Relaxed structures: LuAuSn

In LuAuSn, every Lu atom was replaced by Mg or Sc. Each began in the structure of LuAuSn, and the atoms and the lattice relaxed within its symmetry.

LuAuSn (F-43m), relaxed in PBEsol+SOC (VASP):
{"group": "F-43m", "cell": {"a": 6.548}, "sites": [["Au", "4d", 0.25, 0.25, 0.75], ["Lu", "4b", 0, 0, 0.5], ["Sn", "4a", 0, 0, 0]]}

MgAuSn (F-43m), relaxed in PBEsol+SOC (VASP):
{"group": "F-43m", "cell": {"a": 6.402}, "sites": [["Au", "4d", 0.25, 0.25, 0.75], ["Mg", "4b", 0, 0, 0.5], ["Sn", "4a", 0, 0, 0]]}

MgAuSn (F-43m), relaxed in PBEsol (SIESTA):
{"group": "F-43m", "cell": {"a": 6.458}, "sites": [["Au", "4d", 0.25, 0.25, 0.75], ["Mg", "4b", 0, 0, 0.5], ["Sn", "4a", 0, 0, 0]]}

ScAuSn (F-43m), relaxed in PBEsol+SOC (VASP):
{"group": "F-43m", "cell": {"a": 6.412}, "sites": [["Au", "4d", 0.25, 0.25, 0.75], ["Sc", "4b", 0, 0, 0.5], ["Sn", "4a", 0, 0, 0]]}

ScAuSn (F-43m), held on the lattice of LuAuSn, relaxed in PBE (our DFT code):
{"group": "F-43m", "cell": {"a": 6.66}, "sites": [["Au", "4d", 0.25, 0.25, 0.75], ["Sc", "4b", 0, 0, 0.5], ["Sn", "4a", 0, 0, 0]]}

ScAuSn (F-43m), held on the lattice of LuAuSn, relaxed in PBEsol+SOC (VASP):
{"group": "F-43m", "cell": {"a": 6.548}, "sites": [["Au", "4d", 0.25, 0.25, 0.75], ["Sc", "4b", 0, 0, 0.5], ["Sn", "4a", 0, 0, 0]]}
